Computed properties of Mg4ZnSe2Te3 (Cm)

This crystal was derived from Zn5Se2Te3 (Imm2; itself made from ZnTe by substitution) by replacing 80% of the Zn by Hg in an ordered pattern, then replacing Hg by Mg.

r2SCAN: meta-GGA DFT (VASP), gave the structure
HSE06: hybrid DFT (VASP), at the r2SCAN geometry
PBEsol: plane-wave DFT (VASP), relaxed for itself

Computing times, on virtual CPUs of a shared AMD EPYC server
Method | k-points | One run
r2SCAN (VASP) | 6×5×6 | 4.1 min on 8 CPUs
PBEsol (VASP) | 6×5×6 | 6.7 min on 1 CPU
revTPSS (VASP) | 6×5×6 | 19 min on 2 CPUs
mBEEF (VASP) | 6×5×6 | 13 min on 2 CPUs
HSE06 (VASP) | 3×3×3 | 2.5 min on 16 CPUs
One run is the wall time to compute the 10-atom cell from scratch, at fixed geometry with those k-points, plus any analysis of its bands, orbitals and charges, which differs between methods.

Spin-orbit coupling is left out of the properties listed below, though the crystal holds Te.

data_Mg4ZnSe2Te3
_symmetry_space_group_name_H-M 'Cm'
_symmetry_Int_Tables_number 8
_cell_length_a 22.987
_cell_length_b 4.365
_cell_length_c 6.12
_cell_angle_alpha 90
_cell_angle_beta 105.31
_cell_angle_gamma 90
loop_
_atom_site_label
_atom_site_fract_x
_atom_site_fract_y
_atom_site_fract_z
Mg1 0.8906 0 0.3763
Mg2 0.1101 0 0.5882
Mg3 0.2899 0 0.8113
Mg4 0.5015 0 0.9872
Zn1 0.7066 0 0.2203
Se1 0.2047 0 0.4363
Se2 0.793 0 0.0489
Te1 0.0002 0 0.2603
Te2 0.3931 0 0.6537
Te3 0.6103 0 0.8675

Zn has 3 Se at 2.48 to 2.56 and 1 Te at 2.65 Å.

At 0 K, the machine-learned potential PET-MAD-S 1.6 finds no imaginary vibration in a supercell of 80 atoms.

Property | Method and value
Band gap (eV) | r2SCAN gives 2.12, HSE06 gives 2.48, PBEsol gives 1.48
Formation energy (eV/atom) | r2SCAN gives −1.071, PBEsol gives −0.846
Volume per atom (Å³) | r2SCAN gives 29.61, PBEsol gives 29.31
Harmonic-mean electron mass (m_e) | r2SCAN gives 0.213, PBEsol gives 0.166
Harmonic-mean hole mass (m_e) | r2SCAN gives 0.61, PBEsol gives 0.59

In r2SCAN the gap is nearly direct; the valence edge is mainly Te p.